Monoclinic In2BiSbS2 from first principles

In2BiSbS2 was derived from InSbS (C2/m) by replacing 50% of the Sb by Bi in an ordered pattern.

r2SCAN+D3(BJ): meta-GGA DFT (our DFT code), gave the structure
HSE06+D3(BJ): hybrid DFT (our DFT code), relaxed for itself
rVV10: plane-wave DFT (our DFT code), relaxed for itself

Computing times, on virtual CPUs of a shared AMD EPYC server
Method | k-points | One run
r2SCAN+D3(BJ) (our DFT code) | 7×7×4 | 88 s on 1 CPU
r2SCAN+D3(BJ) (VASP) | 7×7×4 | not given
rVV10 (our DFT code) | 7×7×4 | 60 s on 1 CPU
r2SCAN+rVV10 (VASP) | 7×7×4 | not given
DD-r2SCANH (VASP) | 4×4×2 | not given
HSE06+D3(BJ) (our DFT code) | 4×4×2 | 64 s on 1 CPU
One run is the wall time to compute the 6-atom cell from scratch, at fixed geometry with those k-points, plus any analysis of its bands, orbitals and charges, which differs between methods. One run of DD-r2SCANH (VASP) leaves out the run for its permittivity. Semilocal runs correct the energies, forces and stresses of HSE06+D3(BJ) (our DFT code) for a coarse k-mesh, and a single run's time leaves them out.

Spin-orbit coupling is left out of the properties listed below, though the crystal holds Bi and Sb. The formation energy's elemental references include the S8 molecule. HSE06+D3(BJ) (our DFT code): In tests on layered crystals, this functional made a layer's own lattice about 1% too small, and put the layers about 3% too close. The HSE06+D3(BJ) k-mesh is coarse, which can put its gap about 0.05 eV off.

data_In2BiSbS2
_symmetry_space_group_name_H-M 'Cm'
_symmetry_Int_Tables_number 8
_cell_length_a 12.288
_cell_length_b 4.037
_cell_length_c 7.877
_cell_angle_alpha 90
_cell_angle_beta 113.61
_cell_angle_gamma 90
loop_
_atom_site_label
_atom_site_fract_x
_atom_site_fract_y
_atom_site_fract_z
S1 0.609 0 0.8849
S2 0.3856 0 0.1156
In1 0.8231 0 0.8976
In2 0.1723 0 0.1022
Bi1 0.8503 0 0.554
Sb1 0.1598 0 0.4456

At 0 K, r2SCAN+D3(BJ) finds no imaginary vibration at the zone centre, though the machine-learned potential SevenNet-0+D3(BJ) finds a vibration that is very soft or unstable.

Property | r2SCAN+D3(BJ) | HSE06+D3(BJ) | rVV10
Band gap (eV) | 1.08 | 1.15 | 0.50
Formation energy (eV/atom) | −0.475 | −0.423 | −0.369
Volume per atom (Å³) | 29.84 | 27.26 | 30.48
Bulk modulus (GPa) | n/a | 20 | 19
Harmonic-mean electron mass (m_e) | 0.173 | n/a | 0.116
Harmonic-mean hole mass (m_e) | 0.55 | 0.36 | n/a

In r2SCAN+D3(BJ) the gap is indirect; the valence edge is mainly Sb p and Bi p. The hybrid DD-r2SCANH in the program VASP disagrees on the band gap, giving 1.51 eV.